Computed properties of HgP2 (P43212)

This crystal was built from ZnP2 (P43212) by replacing Zn by Hg.

Structure relaxed by PBEsol in the program VASP. Also run on that structure: the hybrid HSE06@PBE (GPAW) and GLLB-SC (GPAW). Relaxed separately: the machine-learned potential PET-OMat-S.

Computing times, on virtual CPUs of a shared server
Method | k-points | One run
PBEsol (VASP) | 4×4×1 | not given
GLLB-SC (GPAW) | 4×4×1 | 2.7 min on 4 CPUs
HSE06@PBE (GPAW) | 2×2×1 | 2.4 min on 6 CPUs
PET-OMat-S | n/a | under 1 s on 1 CPU
One run is the wall time to compute the 24-atom cell from scratch, at fixed geometry with those k-points, plus any analysis of its bands, orbitals and charges, which differs between methods.

Spin-orbit coupling is left out of the properties listed below, though the crystal holds Hg. The formation energy's elemental references include orthorhombic P.

data_HgP2
_symmetry_space_group_name_H-M 'P43212'
_symmetry_Int_Tables_number 96
_cell_length_a 5.259
_cell_length_b 5.259
_cell_length_c 19.648
_cell_angle_alpha 90
_cell_angle_beta 90
_cell_angle_gamma 90
loop_
_atom_site_label
_atom_site_fract_x
_atom_site_fract_y
_atom_site_fract_z
P1 0.4807 0.4819 0.1256
P2 0.2925 0.1881 0.185
Hg1 0.1534 0.37 0.2963

Hg has 4 P at 2.50 to 2.58 Å.

Property | Method and value
Band gap (eV) | PBEsol gives 1.12, HSE06@PBE gives 1.95, GLLB-SC gives 2.02
Formation energy (eV/atom) | PBEsol gives 0.004, PET-OMat-S gives 0.054
Volume per atom (Å³) | PBEsol gives 22.64, PET-OMat-S gives 23.84
Bulk modulus (GPa) | PBEsol gives 66, PET-OMat-S gives 54
Harmonic-mean electron mass (m_e) | PBEsol gives 0.189, GLLB-SC gives 0.214
Shear modulus (GPa) | PBEsol gives 33, PET-OMat-S gives 28

In PBEsol the gap is nearly direct; the valence edge is mainly P p; the conduction edge is mainly P s and Hg s.

At 0 K, PBEsol finds no imaginary vibration at the zone centre.